Relaxed structures: Li3N

In Li3N, every N atom was replaced by P or As. Each began in the structure of Li3N, and the atoms and the lattice relaxed within its symmetry.

Li3N (P6/mmm), relaxed in r2SCAN+rVV10 (VASP):
{"group": "P6/mmm", "cell": {"a": 3.613, "c": 3.851}, "sites": [["Li", "1b", 0, 0, 0.5], ["Li", "2c", "1/3", "2/3", 0], ["N", "1a", 0, 0, 0]]}

Li3P (P6/mmm), relaxed in LDA (SIESTA):
{"group": "P6/mmm", "cell": {"a": 4.34, "c": 4.707}, "sites": [["Li", "1b", 0, 0, 0.5], ["Li", "2c", "1/3", "2/3", 0], ["P", "1a", 0, 0, 0]]}

Li3As (P6/mmm), relaxed in PBEsol (VASP):
{"group": "P6/mmm", "cell": {"a": 4.484, "c": 4.887}, "sites": [["As", "1a", 0, 0, 0], ["Li", "1b", 0, 0, 0.5], ["Li", "2c", "1/3", "2/3", 0]]}

Li3As (P6/mmm), relaxed in r2SCAN+rVV10 (VASP):
{"group": "P6/mmm", "cell": {"a": 4.496, "c": 4.874}, "sites": [["As", "1a", 0, 0, 0], ["Li", "1b", 0, 0, 0.5], ["Li", "2c", "1/3", "2/3", 0]]}

Li3As (P6/mmm), relaxed in LDA (SIESTA):
{"group": "P6/mmm", "cell": {"a": 4.454, "c": 4.85}, "sites": [["As", "1a", 0, 0, 0], ["Li", "1b", 0, 0, 0.5], ["Li", "2c", "1/3", "2/3", 0]]}
